Sc2Fe3CrSi4 (Pma2)

The starting structure is that of ScFe2Si2 (Pma2), with the Fe on one of its sites replaced by Cr.

Method
VASP relaxed the atoms and the lattice in PBE, with PBE PAW potentials (Si, Sc_sv, Cr_pv, Fe_pv), a 520 eV cutoff, Gaussian smearing of 0.1 eV and 5×4×4 k-points along the computed cell's own vectors. The spins are collinear and spin–orbit coupling is left out, so no moment has an orbital part. An atom's moment is the part within a sphere round it, so the atoms' moments needn't add up to the cell's. In a test, such moments on V to Ni lay typically 0.2 to 0.4 μB from measured ordered moments. In a test, a search of spin orders like the one below ended with antiparallel spins for three in four known antiferromagnets, and with parallel ones for seven in eight ferromagnets.

Computing times, on virtual CPUs of a shared server
Method | k-points | Work | Runs | Total CPU time
PBE (VASP) | 5×4×4 | 1 cell of 20 atoms, relaxed | 3 | 4.4 h
A total includes any relaxation, mostly from another method's geometry, and further runs for band edges, spin states, other properties or references, whose cells and meshes can differ.

The PBE formation energy is against the pure elements, each relaxed by the same method, and has no fitted corrections. In a test on known compounds, such values lay typically 0.05 eV per atom from measured enthalpies, and over 0.18 in one case of ten. It doesn't show whether the crystal is stable against other compounds.

Structure
The crystal is orthorhombic, Pma2 (No. 28), with a = 4.970 Å, b = 7.141 Å, c = 7.494 Å. These and the sites are of the conventional cell, and the computed one has 20 atoms.

Element | Site | Position | Spin moment in PBE (μB)
Si | 2c | 1/4, 0.2977, 0.4147 | −0.02
Si | 2c | 3/4, 0.1989, 0.5827 | −0.02
Si | 2b | 0, 1/2, 0.9532 | 0.00
Si | 2a | 0, 0, 0.0489 | −0.01
Sc | 2c | 1/4, 0.6532, 0.2499 | −0.04
Sc | 2c | 1/4, 0.1527, 0.7526 | −0.03
Cr | 2b | 0, 1/2, 0.6216 | 0.16
Fe | 2c | 1/4, 0.2595, 0.1143 | 0.27
Fe | 2c | 3/4, 0.2398, 0.8838 | −0.06
Fe | 2a | 0, 0, 0.3782 | 1.76

Results
Net spin moment of the 20-atom cell: PBE gives 3.89 μB
Formation energy: PBE gives −0.638 eV/atom
Volume: PBE gives 13.30 Å³ per atom

In PBE the state given has parallel spins, and no gap or one of under 0.1 eV. Its spins started with sizes of 3 μB on Cr and 3 μB on Fe. The crystal was first relaxed from a start with parallel spins, and one other pattern of signs was then tried at that geometry. The first state is the one given. The other had antiparallel spins that cancel, and lay 92 meV per atom of Fe above it. An order that wasn't tried may lie lower. The relaxation kept the symmetry of the atoms and their starting spins. Any distortions of under 0.02 Å were then averaged out.